Crystal record: TiRhPtAu (Pmmm)

TiRhPtAu was derived from ScRhPtAu (Pmmm) by replacing Sc by Zr, then replacing Zr by Ti.

Method
Our DFT code relaxed the cell in r2SCAN, with our DFT code's soft PAW datasets, plane waves to 500 eV, Gaussian smearing of 0.1 eV. That geometry also served for all-electron WC+SOC (FLEUR). A copy was also relaxed with the hybrid HSE06 (our DFT code) and PBEsol (our DFT code).

Computing times, on virtual CPUs of a shared AMD EPYC server
Method | k-points | One run
r2SCAN (our DFT code) | 10×10×10 | 58 s on 1 CPU
r2SCAN (VASP) | 10×10×10 | not given
PBEsol (our DFT code) | 10×10×10 | 28 s on 1 CPU
WC+SOC (FLEUR) | 10×10×10 | not given
r2SCAN+SOC (our DFT code) | 10×10×10 | 62 s on 2 CPUs
MS-B86bl (VASP) | 10×10×10 | not given
HSE06 (our DFT code) | 8×8×8 | 56 s on 4 CPUs
RPA@r2SCAN (VASP) | n/a | not given
One run is the wall time to compute the 4-atom cell from scratch, at fixed geometry with those k-points, plus any analysis of its bands, orbitals and charges, which differs between methods. The RPA's time for a cell covers about twenty starts of its program, on the primitive cell and several k-meshes, which count as one run.

The Fermi velocity is from interpolated bands, which at times puts it 10 to 20% too low. HSE06 tends to make a metal's bands too wide and its moments too large, so a GGA is often nearer to measurement. The density of states is a broadened average over interpolated bands, and can be 20% or more from the value at the Fermi level itself. A review of the runs doubts the density of states from PBEsol (our DFT code), WC+SOC (FLEUR), r2SCAN (our DFT code), r2SCAN+SOC (our DFT code) and MS-B86bl (VASP), as the average over energy may be far from the value at the Fermi level itself, and can even change the other way.

Structure
data_TiRhPtAu
_symmetry_space_group_name_H-M 'Pmmm'
_symmetry_Int_Tables_number 47
_cell_length_a 3.777
_cell_length_b 3.958
_cell_length_c 4.06
_cell_angle_alpha 90
_cell_angle_beta 90
_cell_angle_gamma 90
loop_
_atom_site_label
_atom_site_fract_x
_atom_site_fract_y
_atom_site_fract_z
Ti1 0 0 0
Rh1 0.5 0.5 0
Pt1 0.5 0 0.5
Au1 0 0.5 0.5

Properties
Formation energy (eV/atom): r2SCAN gives −0.665, HSE06 gives −0.726, PBEsol gives −0.648
Volume per atom (Å³): r2SCAN gives 15.17, HSE06 gives 15.04, PBEsol gives 14.90
Bulk modulus (GPa): HSE06 gives 234, PBEsol gives 238
Density of states at E_F (states/eV per atom): r2SCAN gives 0.34, HSE06 gives 0.15, PBEsol gives 0.40, WC+SOC gives 0.43
Shear modulus (GPa): HSE06 gives 115, PBEsol gives 113
Debye temperature from elasticity (K): HSE06 gives 373, PBEsol gives 369
Highest phonon at Γ (cm⁻¹): r2SCAN gives 207, HSE06 gives 213, PBEsol gives 212
Mean Fermi velocity (10⁵ m/s): r2SCAN gives 2.8, PBEsol gives 2.5, WC+SOC gives 2.3

It has no band gap in r2SCAN, and the states at the Fermi level are mainly Ti d. It has none in HSE06 either.

Stability
At 0 K, r2SCAN finds no imaginary vibration at the zone centre. The RPA's numerical error is about 5 meV per atom in a crystal with a clear gap and 15 in one without, or at times three times that, so it doesn't resolve smaller differences. In RPA@r2SCAN (VASP), at the r2SCAN geometry, this crystal's formation energy from the elements is −0.617 eV/atom.